Computed properties of MgTiNiCu (F-43m)

This crystal was derived from MgScNiCu (F-43m) by replacing Sc by Ti.

Method
Our DFT code relaxed the cell in r2SCAN, with our DFT code's soft PAW datasets, plane waves to 500 eV, Gaussian smearing of 0.1 eV. A copy was also relaxed with PBEsol (our DFT code).

Computing times, on virtual CPUs of a shared AMD EPYC server
Method | k-points | One run
r2SCAN (our DFT code) | 10×10×10 | 26 s on 1 CPU
PBEsol (our DFT code) | 10×10×10 | 14 s on 1 CPU
HLE17 (VASP) | 10×10×10 | not given
SCAN (GPAW) | 10×10×10 | not given
HSE06 (our DFT code) | 8×8×8 | 51 s on 2 CPUs
One run is the wall time to compute the 4-atom cell from scratch, at fixed geometry with those k-points, plus any analysis of its bands, orbitals and charges, which differs between methods.

The properties listed below are for a state with no moment on Ni. The plasma energy is the unscreened one, from the bands' slopes on the Fermi surface, which was sampled on a fine grid of its own, and not on the k-mesh. It is not the plasmon's energy, which is shifted by transitions between bands. Among metals that have been measured, Drude fits to optical data mostly come within 10% of such values for simple and noble metals. They are up to about 40% lower for transition metals and their compounds, and lower still for strongly correlated ones. The resistivity is only the part that phonons cause in a perfect, ordered crystal, by the Boltzmann equation with harmonic phonons and no thermal expansion. In tests, half of 74 compounds measured 1.1 to 2 times r2SCAN's value, or 1.2 to 2.1 times PBEsol's, in part from their defects. A quarter measured more, carbides often several times as much, and a few about a third less than was computed.

Structure
The crystal is cubic (F-43m). Its primitive cell in fractional coordinates:
a, b, c = 4.278, 4.278, 4.278 Å; α, β, γ = 60°, 60°, 60°
Mg 0.5 0.5 0.5
Ti 0 0 0
Ni 0.75 0.75 0.75
Cu 0.25 0.25 0.25

Stability
At 0 K, r2SCAN finds no imaginary vibration in a supercell of 256 atoms.

Properties
Method | Formation energy (eV/atom) | Volume per atom (Å³) | Resistivity from phonons at 300 K (mean over directions), in μΩ cm | Drude plasma energy (mean over directions), in eV
r2SCAN | −0.164 | 13.84 | 26.8 | 4.48
PBEsol | −0.171 | 13.67 | 27.8 | 4.33

It has no band gap in r2SCAN. It has none in HSE06 either.